Crystal record: SnPb3I8 (P-3m1)

SnPb3I8 was modelled from PbI2 (P-3m1) by replacing 25% of the Pb by Sn in an ordered pattern.

We optimised the atoms and lattice with plane-wave PBE+D3(BJ) in VASP, keeping the symmetry.

Computing times, on virtual CPUs of a shared server
Method | k-points | One run
PBE+D3(BJ) (VASP) | 4×3×3 | 3 min on 1 CPU
One run is the wall time to compute the 12-atom cell from scratch, at fixed geometry with those k-points, plus any analysis of its bands, orbitals and charges, which differs between methods.

Spin-orbit coupling is left out of the properties listed below, though the crystal holds I and Pb. The formation energy's elemental references include the I2 molecule.

The crystal is trigonal (P-3m1). Its primitive cell in fractional coordinates:
a, b, c = 6.972, 9.072, 9.072 Å; α, β, γ = 120°, 90°, 90°
I 0.7306 0.3288 0.1644
I 0.7268 0.3333 0.6667
I 0.7306 0.8356 0.1644
I 0.7306 0.8356 0.6712
I 0.2694 0.1644 0.3288
I 0.2694 0.1644 0.8356
I 0.2732 0.6667 0.3333
I 0.2694 0.6712 0.8356
Sn 0 0 0
Pb 0 0 0.5
Pb 0 0.5 0
Pb 0 0.5 0.5

Sn has 6 I at 3.19 Å; Pb has 6 I at 3.24 Å.

Property | PBE+D3(BJ)
Band gap (eV) | 2.00
Formation energy (eV/atom) | −0.907
Volume per atom (Å³) | 41.41
Mean static permittivity | 18.0
Bulk modulus (GPa) | 14
Harmonic-mean electron mass (m_e) | 0.316
Long-wavelength refractive index | 2.54
Shear modulus (GPa) | 7

In PBE+D3(BJ) the gap is direct in this ordered cell; the valence edge is mainly I p; the conduction edge is mainly Pb p, Sn p and I s.

At 0 K, PBE+D3(BJ) finds no imaginary vibration at the zone centre.